Crystal record: Nb4Ta3TiSi4 (C2/m)

This crystal was built from ZrTiSi (I4/mmm) by replacing Zr by Nb, then replacing 75% of the Ti by Ta in an ordered pattern.

How was it computed?
We optimised the atoms and lattice with plane-wave r2SCAN in our DFT code, keeping the symmetry. For comparison we relaxed it with PBEsol (our DFT code) and the machine-learned potential PET-OMat-S.

Computing times, on virtual CPUs of a shared AMD EPYC server
Method | k-points | One run
r2SCAN (our DFT code) | 6×6×6 | 2.1 min on 1 CPU
PBEsol (our DFT code) | 6×6×6 | 73 s on 1 CPU
OFR2 (VASP) | 6×6×6 | not given
r2SCAN+SOC (our DFT code) | 6×6×6 | 68 s on 4 CPUs
PET-OMat-S | n/a | under 1 s on 1 CPU
One run is the wall time to compute the 12-atom cell from scratch, at fixed geometry with those k-points, plus any analysis of its bands, orbitals and charges, which differs between methods.

The density of states is a broadened average over interpolated bands, and can be 20% or more from the value at the Fermi level itself.

Where are the atoms?
The crystal is monoclinic (C2/m). Its primitive cell in POSCAR format:
Nb4Ta3TiSi4
1.0
-3.7945 3.6589 0
-3.7952 -3.6597 0
1.8976 1.8298 7.1065
Si Ta Ti Nb
4 3 1 4
Direct
0.0039 0.3598 0.7261
0.4961 0.8663 0.7261
0.4961 0.1402 0.2739
0.0039 0.6337 0.2739
0.75 0.25 0
0.25 0.75 0
0.75 0.75 0
0.25 0.25 0
0.9972 0.1756 0.3551
0.5028 0.6794 0.3551
0.5028 0.3244 0.6449
0.9972 0.8206 0.6449

What does the calculation predict?
Property | r2SCAN | PBEsol | PET-OMat-S
Formation energy (eV/atom) | −0.538 | −0.536 | −0.495
Volume per atom (Å³) | 16.45 | 16.14 | 16.64
Bulk modulus (GPa) | n/a | 191 | 176
Density of states within 0.4 eV of E_F (states/eV per atom) | 0.52 | 0.59 | n/a
Shear modulus (GPa) | n/a | 70 | 84
Debye temperature from elasticity (K) | n/a | 365 | 400

It has no band gap in r2SCAN, and the states at the Fermi level are mainly Nb d and Ta d.

What is known of its stability?
At 0 K, PBEsol finds no imaginary vibration at the zone centre.